Relaxed structures: Cs2CdGeCl6

In Cs2CdGeCl6, every Cd atom was replaced by Mg, Ca or Hg. Each began in the structure of Cs2CdGeCl6, and the atoms and the lattice relaxed within its symmetry.

Cs2CdGeCl6 (Fm-3m), relaxed in PBEsol (VASP):
{"group": "Fm-3m", "cell": {"a": 10.444}, "sites": [["Cd", "4a", 0, 0, 0], ["Cl", "24e", 0, 0, 0.25], ["Cs", "8c", 0.25, 0.25, 0.25], ["Ge", "4b", 0, 0, 0.5]]}

Cs2CdGeCl6 (Fm-3m), relaxed in r2SCAN (VASP):
{"group": "Fm-3m", "cell": {"a": 10.551}, "sites": [["Cd", "4a", 0, 0, 0], ["Cl", "24e", 0, 0, 0.2498], ["Cs", "8c", 0.25, 0.25, 0.25], ["Ge", "4b", 0, 0, 0.5]]}

Cs2CdGeCl6 (Fm-3m), relaxed in vdW-DF3-opt2 (Quantum ESPRESSO):
{"group": "Fm-3m", "cell": {"a": 10.498}, "sites": [["Cd", "4a", 0, 0, 0], ["Cl", "24e", 0, 0, 0.2499], ["Cs", "8c", 0.25, 0.25, 0.25], ["Ge", "4b", 0, 0, 0.5]]}

Cs2CdGeCl6 (Fm-3m), relaxed in HSE12 (VASP):
{"group": "Fm-3m", "cell": {"a": 10.589}, "sites": [["Cd", "4a", 0, 0, 0], ["Cl", "24e", 0, 0, 0.2497], ["Cs", "8c", 0.25, 0.25, 0.25], ["Ge", "4b", 0, 0, 0.5]]}

Cs2CdGeCl6 (Fm-3m), relaxed in WC (SIESTA):
{"group": "Fm-3m", "cell": {"a": 10.463}, "sites": [["Cd", "4a", 0, 0, 0], ["Cl", "24e", 0, 0, 0.2497], ["Cs", "8c", 0.25, 0.25, 0.25], ["Ge", "4b", 0, 0, 0.5]]}

Cs2MgGeCl6 (Fm-3m), relaxed in PBEsol (VASP):
{"group": "Fm-3m", "cell": {"a": 10.276}, "sites": [["Cl", "24e", 0, 0, 0.2438], ["Cs", "8c", 0.25, 0.25, 0.25], ["Ge", "4b", 0, 0, 0.5], ["Mg", "4a", 0, 0, 0]]}

Cs2MgGeCl6 (Fm-3m), relaxed in r2SCAN (VASP):
{"group": "Fm-3m", "cell": {"a": 10.366}, "sites": [["Cl", "24e", 0, 0, 0.2431], ["Cs", "8c", 0.25, 0.25, 0.25], ["Ge", "4b", 0, 0, 0.5], ["Mg", "4a", 0, 0, 0]]}

Cs2MgGeCl6 (Fm-3m), relaxed in vdW-DF3-opt2 (Quantum ESPRESSO):
{"group": "Fm-3m", "cell": {"a": 10.315}, "sites": [["Cl", "24e", 0, 0, 0.2432], ["Cs", "8c", 0.25, 0.25, 0.25], ["Ge", "4b", 0, 0, 0.5], ["Mg", "4a", 0, 0, 0]]}

Cs2MgGeCl6 (Fm-3m), relaxed in HSE12 (VASP):
{"group": "Fm-3m", "cell": {"a": 10.4}, "sites": [["Cl", "24e", 0, 0, 0.243], ["Cs", "8c", 0.25, 0.25, 0.25], ["Ge", "4b", 0, 0, 0.5], ["Mg", "4a", 0, 0, 0]]}

Cs2MgGeCl6 (Fm-3m), relaxed in WC (SIESTA):
{"group": "Fm-3m", "cell": {"a": 10.314}, "sites": [["Cl", "24e", 0, 0, 0.2442], ["Cs", "8c", 0.25, 0.25, 0.25], ["Ge", "4b", 0, 0, 0.5], ["Mg", "4a", 0, 0, 0]]}

Cs2CaGeCl6 (Fm-3m), relaxed in PBEsol (VASP):
{"group": "Fm-3m", "cell": {"a": 10.612}, "sites": [["Ca", "4a", 0, 0, 0], ["Cl", "24e", 0, 0, 0.2527], ["Cs", "8c", 0.25, 0.25, 0.25], ["Ge", "4b", 0, 0, 0.5]]}

Cs2CaGeCl6 (Fm-3m), relaxed in r2SCAN (VASP):
{"group": "Fm-3m", "cell": {"a": 10.72}, "sites": [["Ca", "4a", 0, 0, 0], ["Cl", "24e", 0, 0, 0.2528], ["Cs", "8c", 0.25, 0.25, 0.25], ["Ge", "4b", 0, 0, 0.5]]}

Cs2CaGeCl6 (Fm-3m), relaxed in vdW-DF3-opt2 (Quantum ESPRESSO):
{"group": "Fm-3m", "cell": {"a": 10.64}, "sites": [["Ca", "4a", 0, 0, 0], ["Cl", "24e", 0, 0, 0.252], ["Cs", "8c", 0.25, 0.25, 0.25], ["Ge", "4b", 0, 0, 0.5]]}

Cs2CaGeCl6 (Fm-3m), relaxed in HSE12 (VASP):
{"group": "Fm-3m", "cell": {"a": 10.767}, "sites": [["Ca", "4a", 0, 0, 0], ["Cl", "24e", 0, 0, 0.2529], ["Cs", "8c", 0.25, 0.25, 0.25], ["Ge", "4b", 0, 0, 0.5]]}

Cs2CaGeCl6 (Fm-3m), relaxed in WC (SIESTA):
{"group": "Fm-3m", "cell": {"a": 10.621}, "sites": [["Ca", "4a", 0, 0, 0], ["Cl", "24e", 0, 0, 0.2521], ["Cs", "8c", 0.25, 0.25, 0.25], ["Ge", "4b", 0, 0, 0.5]]}

Cs2HgGeCl6 (Fm-3m), unstable to distortion according to a learned potential, relaxed in PBEsol (VASP):
{"group": "Fm-3m", "cell": {"a": 10.487}, "sites": [["Cl", "24e", 0, 0, 0.2537], ["Cs", "8c", 0.25, 0.25, 0.25], ["Ge", "4b", 0, 0, 0.5], ["Hg", "4a", 0, 0, 0]]}

Cs2HgGeCl6 (Fm-3m), unstable to distortion according to a learned potential, relaxed in r2SCAN (VASP):
{"group": "Fm-3m", "cell": {"a": 10.596}, "sites": [["Cl", "24e", 0, 0, 0.2535], ["Cs", "8c", 0.25, 0.25, 0.25], ["Ge", "4b", 0, 0, 0.5], ["Hg", "4a", 0, 0, 0]]}

Cs2HgGeCl6 (Fm-3m), unstable to distortion according to a learned potential, relaxed in vdW-DF3-opt2 (Quantum ESPRESSO):
{"group": "Fm-3m", "cell": {"a": 10.549}, "sites": [["Cl", "24e", 0, 0, 0.2536], ["Cs", "8c", 0.25, 0.25, 0.25], ["Ge", "4b", 0, 0, 0.5], ["Hg", "4a", 0, 0, 0]]}

Cs2HgGeCl6 (Fm-3m), unstable to distortion according to a learned potential, relaxed in HSE12 (VASP):
{"group": "Fm-3m", "cell": {"a": 10.622}, "sites": [["Cl", "24e", 0, 0, 0.2524], ["Cs", "8c", 0.25, 0.25, 0.25], ["Ge", "4b", 0, 0, 0.5], ["Hg", "4a", 0, 0, 0]]}

Cs2HgGeCl6 (Fm-3m), unstable to distortion according to a learned potential, relaxed in WC (SIESTA):
{"group": "Fm-3m", "cell": {"a": 10.52}, "sites": [["Cl", "24e", 0, 0, 0.2524], ["Cs", "8c", 0.25, 0.25, 0.25], ["Ge", "4b", 0, 0, 0.5], ["Hg", "4a", 0, 0, 0]]}

Cs2MgGeCl6 (Fm-3m), held on the lattice of Cs2CdGeCl6, relaxed in HSE06 (VASP):
{"group": "Fm-3m", "cell": {"a": 10.608}, "sites": [["Cl", "24e", 0, 0, 0.2431], ["Cs", "8c", 0.25, 0.25, 0.25], ["Ge", "4b", 0, 0, 0.5], ["Mg", "4a", 0, 0, 0]]}

Cs2MgGeCl6 (Fm-3m), held on the lattice of Cs2CdGeCl6, relaxed in PBEsol (VASP):
{"group": "Fm-3m", "cell": {"a": 10.444}, "sites": [["Cl", "24e", 0, 0, 0.2438], ["Cs", "8c", 0.25, 0.25, 0.25], ["Ge", "4b", 0, 0, 0.5], ["Mg", "4a", 0, 0, 0]]}

Cs2MgGeCl6 (Fm-3m), held on the lattice of Cs2CdGeCl6, relaxed in r2SCAN (VASP):
{"group": "Fm-3m", "cell": {"a": 10.551}, "sites": [["Cl", "24e", 0, 0, 0.243], ["Cs", "8c", 0.25, 0.25, 0.25], ["Ge", "4b", 0, 0, 0.5], ["Mg", "4a", 0, 0, 0]]}

Cs2MgGeCl6 (Fm-3m), held on the lattice of Cs2CdGeCl6, relaxed in vdW-DF3-opt2 (Quantum ESPRESSO):
{"group": "Fm-3m", "cell": {"a": 10.498}, "sites": [["Cl", "24e", 0, 0, 0.2432], ["Cs", "8c", 0.25, 0.25, 0.25], ["Ge", "4b", 0, 0, 0.5], ["Mg", "4a", 0, 0, 0]]}

Cs2MgGeCl6 (Fm-3m), held on the lattice of Cs2CdGeCl6, relaxed in HSE12 (VASP):
{"group": "Fm-3m", "cell": {"a": 10.589}, "sites": [["Cl", "24e", 0, 0, 0.243], ["Cs", "8c", 0.25, 0.25, 0.25], ["Ge", "4b", 0, 0, 0.5], ["Mg", "4a", 0, 0, 0]]}

Cs2MgGeCl6 (Fm-3m), held on the lattice of Cs2CdGeCl6, relaxed in WC (SIESTA):
{"group": "Fm-3m", "cell": {"a": 10.462}, "sites": [["Cl", "24e", 0, 0, 0.2444], ["Cs", "8c", 0.25, 0.25, 0.25], ["Ge", "4b", 0, 0, 0.5], ["Mg", "4a", 0, 0, 0]]}
